Relaxed structures: ZnSnO3

In ZnSnO3, one Sn atom in 8 was replaced by Be or Ca. All runs used one cell of 40 atoms, in which the atoms and the lattice relaxed.

Be substituting for Sn in ZnSnO3 (R3c), 1 in 8, spin-polarized, relaxed in r2SCAN:
{"group": "R3", "cell": {"a": 10.416, "c": 14.185}, "sites": [["Be", "3a", 0, 0, 0.2813], ["O", "9b", 0.0036, 0.6561, 0.122], ["O", "9b", 0.0091, 0.8513, 0.6192], ["O", "9b", 0.0094, 0.8307, 0.9553], ["O", "9b", 0.0128, 0.1836, 0.4536], ["O", "9b", 0.013, 0.1589, 0.1095], ["O", "9b", 0.0206, 0.3347, 0.9445], ["O", "9b", 0.1604, 0.1459, 0.2898], ["O", "9b", 0.1655, 0.4874, 0.45], ["Sn", "3a", 0, 0, 0.7181], ["Sn", "9b", 0.1674, 0.3388, 0.5471], ["Sn", "9b", 0.1686, 0.8268, 0.0465], ["Zn", "3a", 0, 0, 0.0243], ["Zn", "3a", 0, 0, 0.5068], ["Zn", "9b", 0.0006, 0.5007, 0.9934], ["Zn", "9b", 0.1762, 0.3552, 0.8341]]}

Be substituting for Sn in ZnSnO3 (R3c), 1 in 8, spin-polarized, relaxed in PBEsol:
{"group": "R3", "cell": {"a": 10.431, "c": 14.166}, "sites": [["Be", "3a", 0, 0, 0.2816], ["O", "9b", 0.0027, 0.6564, 0.1208], ["O", "9b", 0.0066, 0.8505, 0.6189], ["O", "9b", 0.0076, 0.1576, 0.1078], ["O", "9b", 0.0154, 0.8329, 0.9514], ["O", "9b", 0.0163, 0.1836, 0.4526], ["O", "9b", 0.0193, 0.3364, 0.9444], ["O", "9b", 0.1612, 0.1452, 0.2897], ["O", "9b", 0.1647, 0.4854, 0.4495], ["Sn", "3a", 0, 0, 0.7191], ["Sn", "9b", 0.1682, 0.3382, 0.5482], ["Sn", "9b", 0.1704, 0.8295, 0.048], ["Zn", "3a", 0, 0, 0.0237], ["Zn", "3a", 0, 0, 0.5075], ["Zn", "9b", 0.0022, 0.5032, 0.9961], ["Zn", "9b", 0.1752, 0.3535, 0.8371]]}

Be substituting for Sn in ZnSnO3 (R3c), 1 in 8, spin-polarized, relaxed in r2SCAN+D3(BJ)-ATM:
{"group": "R3", "cell": {"a": 10.397, "c": 14.139}, "sites": [["Be", "3a", 0, 0, 0.2801], ["O", "9b", 0.0034, 0.6556, 0.1215], ["O", "9b", 0.0089, 0.8512, 0.6192], ["O", "9b", 0.0097, 0.8311, 0.9552], ["O", "9b", 0.0131, 0.1836, 0.4534], ["O", "9b", 0.0132, 0.1587, 0.11], ["O", "9b", 0.0203, 0.3348, 0.9448], ["O", "9b", 0.1607, 0.1459, 0.2891], ["O", "9b", 0.1651, 0.4875, 0.4501], ["Sn", "3a", 0, 0, 0.7183], ["Sn", "9b", 0.1673, 0.3388, 0.5473], ["Sn", "9b", 0.1688, 0.827, 0.0465], ["Zn", "3a", 0, 0, 0.0244], ["Zn", "3a", 0, 0, 0.5069], ["Zn", "9b", 0.0009, 0.5012, 0.9939], ["Zn", "9b", 0.1766, 0.3554, 0.8344]]}

Be substituting for Sn in ZnSnO3 (R3c), 1 in 8, spin-polarized, relaxed in PBE0:
{"group": "R3", "cell": {"a": 10.414, "c": 14.206}, "sites": [["Be", "3a", 0, 0, 0.2826], ["O", "9b", 0.001, 0.3555, 0.6113], ["O", "9b", 0.0047, 0.6564, 0.1226], ["O", "9b", 0.0057, 0.8269, 0.9576], ["O", "9b", 0.0102, 0.1843, 0.4543], ["O", "9b", 0.0103, 0.8521, 0.6192], ["O", "9b", 0.0184, 0.1602, 0.1127], ["O", "9b", 0.159, 0.1462, 0.2907], ["O", "9b", 0.1672, 0.4883, 0.45], ["Sn", "3a", 0, 0, 0.7172], ["Sn", "9b", 0.167, 0.824, 0.0449], ["Sn", "9b", 0.1673, 0.3387, 0.5465], ["Zn", "3a", 0, 0, 0.0198], ["Zn", "3a", 0, 0, 0.5059], ["Zn", "9b", 0.1655, 0.3339, 0.3252], ["Zn", "9b", 0.1755, 0.3534, 0.8317]]}

Be substituting for Sn in ZnSnO3 (R3c), 1 in 8, spin-polarized, relaxed in HSE06:
{"group": "R3", "cell": {"a": 10.416, "c": 14.214}, "sites": [["Be", "3a", 0, 0, 0.2829], ["O", "9b", 0.0009, 0.3555, 0.6112], ["O", "9b", 0.0047, 0.6564, 0.1226], ["O", "9b", 0.0059, 0.827, 0.9575], ["O", "9b", 0.0103, 0.1843, 0.4542], ["O", "9b", 0.0103, 0.8521, 0.6192], ["O", "9b", 0.0181, 0.1603, 0.1123], ["O", "9b", 0.1589, 0.1462, 0.2908], ["O", "9b", 0.1673, 0.4882, 0.4499], ["Sn", "3a", 0, 0, 0.7172], ["Sn", "9b", 0.167, 0.8241, 0.0449], ["Sn", "9b", 0.1673, 0.3386, 0.5465], ["Zn", "3a", 0, 0, 0.0201], ["Zn", "3a", 0, 0, 0.5061], ["Zn", "9b", 0.1655, 0.3339, 0.3255], ["Zn", "9b", 0.1755, 0.3534, 0.8318]]}

Ca substituting for Sn in ZnSnO3 (R3c), 1 in 8, spin-polarized, relaxed in r2SCAN:
{"group": "R3", "cell": {"a": 10.56, "c": 14.142}, "sites": [["Ca", "3a", 0, 0, 0.2312], ["O", "9b", 0.003, 0.6524, 0.1227], ["O", "9b", 0.0046, 0.1559, 0.1114], ["O", "9b", 0.0067, 0.8343, 0.9555], ["O", "9b", 0.0112, 0.8559, 0.6199], ["O", "9b", 0.0123, 0.183, 0.4514], ["O", "9b", 0.0168, 0.3335, 0.9481], ["O", "9b", 0.1489, 0.6869, 0.953], ["O", "9b", 0.1689, 0.4871, 0.4516], ["Sn", "3a", 0, 0, 0.7187], ["Sn", "9b", 0.1652, 0.8312, 0.0511], ["Sn", "9b", 0.1654, 0.3351, 0.5497], ["Zn", "3a", 0, 0, 0.02], ["Zn", "3a", 0, 0, 0.5043], ["Zn", "9b", 0.1686, 0.8298, 0.3329], ["Zn", "9b", 0.1698, 0.8301, 0.8363]]}

Ca substituting for Sn in ZnSnO3 (R3c), 1 in 8, spin-polarized, relaxed in PBEsol:
{"group": "R3", "cell": {"a": 10.573, "c": 14.109}, "sites": [["Ca", "3a", 0, 0, 0.23], ["O", "9b", 0.0009, 0.6516, 0.1219], ["O", "9b", 0.0025, 0.1553, 0.1117], ["O", "9b", 0.0081, 0.8546, 0.6192], ["O", "9b", 0.0096, 0.836, 0.9532], ["O", "9b", 0.0149, 0.1834, 0.4505], ["O", "9b", 0.0174, 0.3351, 0.9476], ["O", "9b", 0.1499, 0.6868, 0.9533], ["O", "9b", 0.1672, 0.4851, 0.4505], ["Sn", "3a", 0, 0, 0.7192], ["Sn", "9b", 0.0004, 0.5014, 0.7185], ["Sn", "9b", 0.1664, 0.3352, 0.5513], ["Zn", "3a", 0, 0, 0.0183], ["Zn", "3a", 0, 0, 0.504], ["Zn", "9b", 0.1674, 0.8302, 0.3354], ["Zn", "9b", 0.1692, 0.3392, 0.8385]]}

Ca substituting for Sn in ZnSnO3 (R3c), 1 in 8, spin-polarized, relaxed in r2SCAN+D3(BJ)-ATM:
{"group": "R3", "cell": {"a": 10.542, "c": 14.098}, "sites": [["Ca", "3a", 0, 0, 0.2318], ["O", "9b", 0.003, 0.652, 0.1224], ["O", "9b", 0.0046, 0.1557, 0.1116], ["O", "9b", 0.0068, 0.8347, 0.9555], ["O", "9b", 0.0112, 0.8559, 0.62], ["O", "9b", 0.0124, 0.1828, 0.4512], ["O", "9b", 0.0167, 0.3337, 0.9483], ["O", "9b", 0.1486, 0.687, 0.9524], ["O", "9b", 0.1686, 0.4871, 0.4518], ["Sn", "3a", 0, 0, 0.719], ["Sn", "9b", 0.1653, 0.8313, 0.0511], ["Sn", "9b", 0.1653, 0.3351, 0.5499], ["Zn", "3a", 0, 0, 0.0202], ["Zn", "3a", 0, 0, 0.5045], ["Zn", "9b", 0.1685, 0.8297, 0.333], ["Zn", "9b", 0.1696, 0.8297, 0.8361]]}

Ca substituting for Sn in ZnSnO3 (R3c), 1 in 8, spin-polarized, relaxed in PBE0:
{"group": "R3", "cell": {"a": 10.558, "c": 14.168}, "sites": [["Ca", "3a", 0, 0, 0.2325], ["O", "9b", 0.0006, 0.3502, 0.6152], ["O", "9b", 0.0038, 0.8329, 0.9572], ["O", "9b", 0.0045, 0.6524, 0.1233], ["O", "9b", 0.0083, 0.1568, 0.1112], ["O", "9b", 0.0112, 0.1827, 0.452], ["O", "9b", 0.014, 0.8574, 0.6206], ["O", "9b", 0.1487, 0.6884, 0.9526], ["O", "9b", 0.1701, 0.4882, 0.4525], ["Sn", "3a", 0, 0, 0.7191], ["Sn", "9b", 0.1636, 0.3345, 0.5486], ["Sn", "9b", 0.1664, 0.8306, 0.0509], ["Zn", "3a", 0, 0, 0.0227], ["Zn", "3a", 0, 0, 0.5054], ["Zn", "9b", 0.1685, 0.8285, 0.3309], ["Zn", "9b", 0.1702, 0.8289, 0.8335]]}

Ca substituting for Sn in ZnSnO3 (R3c), 1 in 8, spin-polarized, relaxed in HSE06:
{"group": "R3", "cell": {"a": 10.56, "c": 14.175}, "sites": [["Ca", "3a", 0, 0, 0.2322], ["O", "9b", 0.0007, 0.3503, 0.6151], ["O", "9b", 0.0039, 0.8327, 0.9572], ["O", "9b", 0.0046, 0.6526, 0.1234], ["O", "9b", 0.0081, 0.1569, 0.1112], ["O", "9b", 0.0112, 0.1828, 0.452], ["O", "9b", 0.0139, 0.8574, 0.6205], ["O", "9b", 0.1489, 0.6882, 0.9528], ["O", "9b", 0.1703, 0.4882, 0.4524], ["Sn", "3a", 0, 0, 0.719], ["Sn", "9b", 0.1637, 0.3345, 0.5486], ["Sn", "9b", 0.1663, 0.8306, 0.0508], ["Zn", "3a", 0, 0, 0.0223], ["Zn", "3a", 0, 0, 0.5054], ["Zn", "9b", 0.1686, 0.8287, 0.3312], ["Zn", "9b", 0.1701, 0.8291, 0.8338]]}
